Relaxed structures: SiS2

Hydrostatic pressure was applied to SiS2. The atoms and the lattice relaxed at each pressure.

SiS2 (P-3m1), at 2 GPa, relaxed in HSE06+D3 (VASP):
{"group": "P-3m1", "cell": {"a": 3.238, "c": 5.663}, "sites": [["S", "2d", "1/3", "2/3", 0.2298], ["Si", "1a", 0, 0, 0]]}

SiS2 (P-3m1), at 2 GPa, relaxed in rev-vdW-DF2 (Quantum ESPRESSO):
{"group": "P-3m1", "cell": {"a": 3.278, "c": 5.592}, "sites": [["S", "2d", "1/3", "2/3", 0.2377], ["Si", "1a", 0, 0, 0]]}

SiS2 (P-3m1), at 2 GPa, relaxed in r2SCAN+D3(BJ) (VASP):
{"group": "P-3m1", "cell": {"a": 3.254, "c": 5.62}, "sites": [["S", "2d", "1/3", "2/3", 0.2329], ["Si", "1a", 0, 0, 0]]}

SiS2 (P-3m1), at 2 GPa, relaxed in LDA (ABINIT):
{"group": "P-3m1", "cell": {"a": 3.229, "c": 5.503}, "sites": [["S", "2d", "1/3", "2/3", 0.2388], ["Si", "1a", 0, 0, 0]]}

SiS2 (P-3m1), at 4 GPa, relaxed in HSE06+D3 (VASP):
{"group": "P-3m1", "cell": {"a": 3.222, "c": 5.505}, "sites": [["S", "2d", "1/3", "2/3", 0.2362], ["Si", "1a", 0, 0, 0]]}

SiS2 (P-3m1), at 4 GPa, relaxed in rev-vdW-DF2 (Quantum ESPRESSO):
{"group": "P-3m1", "cell": {"a": 3.26, "c": 5.459}, "sites": [["S", "2d", "1/3", "2/3", 0.2432], ["Si", "1a", 0, 0, 0]]}

SiS2 (P-3m1), at 4 GPa, relaxed in r2SCAN+D3(BJ) (VASP):
{"group": "P-3m1", "cell": {"a": 3.237, "c": 5.484}, "sites": [["S", "2d", "1/3", "2/3", 0.2383], ["Si", "1a", 0, 0, 0]]}

SiS2 (P-3m1), at 4 GPa, relaxed in LDA (ABINIT):
{"group": "P-3m1", "cell": {"a": 3.213, "c": 5.37}, "sites": [["S", "2d", "1/3", "2/3", 0.2446], ["Si", "1a", 0, 0, 0]]}

SiS2 (P-3m1), at 8 GPa, relaxed in HSE06+D3 (VASP):
{"group": "P-3m1", "cell": {"a": 3.193, "c": 5.309}, "sites": [["S", "2d", "1/3", "2/3", 0.2446], ["Si", "1a", 0, 0, 0]]}

SiS2 (P-3m1), at 8 GPa, relaxed in rev-vdW-DF2 (Quantum ESPRESSO):
{"group": "P-3m1", "cell": {"a": 3.23, "c": 5.28}, "sites": [["S", "2d", "1/3", "2/3", 0.2507], ["Si", "1a", 0, 0, 0]]}

SiS2 (P-3m1), at 8 GPa, relaxed in r2SCAN+D3(BJ) (VASP):
{"group": "P-3m1", "cell": {"a": 3.208, "c": 5.305}, "sites": [["S", "2d", "1/3", "2/3", 0.2457], ["Si", "1a", 0, 0, 0]]}

SiS2 (P-3m1), at 8 GPa, relaxed in LDA (ABINIT):
{"group": "P-3m1", "cell": {"a": 3.186, "c": 5.197}, "sites": [["S", "2d", "1/3", "2/3", 0.2521], ["Si", "1a", 0, 0, 0]]}
